Computed properties of Sc4GeSe2S (P2/m)

The starting structure is a calculated one from the Alexandria database (agm004810256).

How was it computed?
Structure relaxed by r2SCAN in a DFT program. Relaxed separately: the hybrid HSE06, PBEsol and the machine-learned potential MACE-MPA-0.

Computing times, on virtual CPUs of a shared Intel Xeon server
Method | k-points | One run
r2SCAN | 6×10×6 | 2.9 min on 2 CPUs
PBEsol | 6×10×6 | 3.2 min on 1 CPU
r2SCAN (second run) | 6×10×6 | 2 min on 2 CPUs
HSE06 | 5×8×5 | 2.5 min on 4 CPUs
MACE-MPA-0 | n/a | under 1 s on 1 CPU
One run is the wall time to compute the 8-atom cell from scratch, at fixed geometry with those k-points, plus any analysis of its bands, orbitals and charges, which differs between methods.

The formation energy's elemental references include the S8 molecule. HSE06 tends to make a metal's bands too wide and its moments too large, so a GGA is often nearer to measurement. The density of states is a broadened average over interpolated bands, and can be 20% or more from the value at the Fermi level itself.

Where are the atoms?
The crystal is monoclinic, P2/m (No. 10), with a = 6.613 Å, b = 3.821 Å, c = 6.690 Å, β = 109.3°. Its sites are S 1e (1/2, 1/2, 0); Sc 2m (0.744, 0, 0.229), 2n (0.244, 1/2, 0.234); Ge 1a (0, 0, 0); Se 1f (0, 1/2, 1/2), 1g (1/2, 0, 1/2).

What does the calculation predict?
Property | r2SCAN | HSE06 | PBEsol | MACE-MPA-0
Formation energy (eV/atom) | −1.748 | −1.684 | −1.606 | −1.520
Volume per atom (Å³) | 19.94 | 19.78 | 19.20 | 19.93
Bulk modulus (GPa) | n/a | n/a | 90 | 71
Density of states at E_F (states/eV per atom) | 0.40 | 0.30 | 0.40 | n/a
Shear modulus (GPa) | n/a | n/a | 57 | 52
Debye temperature from elasticity (K) | n/a | n/a | 426 | 408
Highest phonon at Γ (cm⁻¹) | 293 | n/a | 301 | 268

It has no band gap in r2SCAN, and the states at the Fermi level are mainly Sc d. It has none in HSE06 either.

What is known of its stability?
At 0 K, r2SCAN finds no imaginary vibration at the zone centre.